Tetragonal HfZrRu2As2 from first principles

HfZrRu2As2 was derived from HfRuSb (F-43m) by replacing 50% of the Hf by Zr in an ordered pattern, then replacing Sb by As.

Method
The geometry is from r2SCAN (our DFT code, 500 eV cutoff) under symmetry constraints. Values from the hybrid HSE06 (our DFT code), PBEsol (our DFT code) and the machine-learned potential PET-OMAD-S follow a separate relaxation.

Computing times, on virtual CPUs of a shared AMD EPYC server
Method | k-points | One run
r2SCAN (our DFT code) | 9×9×6 | 85 s on 1 CPU
PBEsol (our DFT code) | 9×9×6 | 58 s on 1 CPU
r2SCAN+SOC (our DFT code) | 9×9×6 | 2.9 min on 1 CPU
SCAN+rVV10 (VASP) | 9×9×6 | not given
HSE06 (our DFT code) | 7×7×5 | 90 s on 4 CPUs
PET-OMAD-S | n/a | under 1 s on 1 CPU
One run is the wall time to compute the 6-atom cell from scratch, at fixed geometry with those k-points, plus any analysis of its bands, orbitals and charges, which differs between methods.

HSE06 tends to make a metal's bands too wide and its moments too large, so a GGA is often nearer to measurement. The density of states is a broadened average over interpolated bands, and can be 20% or more from the value at the Fermi level itself.

Structure
The crystal is tetragonal, P-4m2 (No. 115), with a = 4.290 Å, c = 6.070 Å. Its sites are Ru 2g (0, 1/2, 0.252); As 1d (0, 0, 1/2), 1b (1/2, 1/2, 0); Zr 1a (0, 0, 0); Hf 1c (1/2, 1/2, 1/2).

Properties
Property | r2SCAN | HSE06 | PBEsol | PET-OMAD-S
Formation energy (eV/atom) | −0.646 | −0.702 | −0.548 | −0.554
Volume per atom (Å³) | 18.62 | 18.42 | 18.29 | 18.29
Bulk modulus (GPa) | n/a | 168 | 164 | 158
Density of states at E_F (states/eV per atom) | 1.11 | 0.89 | 1.17 | n/a
Shear modulus (GPa) | n/a | 52 | 51 | 28
Debye temperature from elasticity (K) | n/a | 300 | 296 | 220
Highest phonon at Γ (cm⁻¹) | 220 | n/a | 221 | 206

It has no band gap in r2SCAN, and the states at the Fermi level are mainly Ru d, As p and Zr d. It has none in HSE06 either.

Stability
At 0 K, r2SCAN finds no imaginary vibration at the zone centre.